Trigonal KYNiCl6 from first principles

This crystal was modelled from KYCoCl6 (P312) by replacing Co by Ni.

VASP relaxed the cell in PBEsol, with PBE PAW potentials (Cl, K_sv, Ni, Y_sv), a 450 eV cutoff, Gaussian smearing of 0.02 eV. That geometry also served for the hybrid HSE06 (Quantum ESPRESSO). A copy was also relaxed with the machine-learned potential PET-OMat-S and r2SCAN (VASP).

Computing times, on virtual CPUs of a shared Intel Xeon server
Method | k-points | One run
PBEsol (VASP) | 5×5×4 | not given
r2SCAN (VASP) | 5×5×4 | not given
r2SCANh (VASP) | 3×3×2 | not given
HSE06 (Quantum ESPRESSO) | 3×3×2 | 12 min on 16 CPUs
PET-OMat-S | n/a | under 1 s on 1 CPU
PBEsol+DMFT (w2dynamics) | 6×6×6 | not given
One run is the wall time to compute the 9-atom cell from scratch, at fixed geometry with those k-points, plus any analysis of its bands, orbitals and charges, which differs between methods. DMFT's k-points and times are for primitive cells, which can have fewer atoms, and one run covers its bands and all the iterations of its loop.

The spins were started parallel, and another order may lie lower.

The crystal is trigonal, P312 (No. 149), with a = 6.465 Å, c = 6.908 Å. Its sites are Cl 6l (0.3794, 0.0278, 0.295); K 1a (0, 0, 0); Ni 1f (2/3, 1/3, 1/2); Y 1d (1/3, 2/3, 1/2). K has 6 Cl at 3.12 Å; Y has 6 Cl at 2.62 Å; Ni has 6 Cl at 2.39 Å.

Property | PBEsol | HSE06 | PET-OMat-S | r2SCAN
Band gap (eV) | 1.45 | 4.03 | n/a | 2.76
Formation energy (eV/atom) | −1.697 | n/a | −1.861 | n/a
Spin moment per atom (μB) | 0.22 | 0.22 | n/a | 0.22
Volume per atom (Å³) | 27.78 | n/a | 29.32 | 28.42
Bulk modulus (GPa) | 19 | n/a | 17 | n/a
Shear modulus (GPa) | 8 | n/a | 8 | n/a
Debye temperature from elasticity (K) | 189 | n/a | 190 | n/a
Highest TO phonon at Γ (cm⁻¹) | 270 | n/a | 262 | n/a

In PBEsol the valence edge is mainly Ni d and Cl p; the conduction edge is mainly Ni d. Dynamical mean-field theory (PBEsol+DMFT in w2dynamics; U = 8.9 eV and J = 0.93 eV on Ni d; a static U of 4 eV on Cl p) describes the paramagnet at 600 K. Such results depend on U and J, and a gap is typically 0.6 eV off. The paramagnet is an insulator, whose states are 61% Ni d just below the gap and 16% just above. It has a gap of about 4.9 eV and unscreened d moments of up to 1.9 μB.

At 0 K, PBEsol finds no imaginary vibration at the zone centre.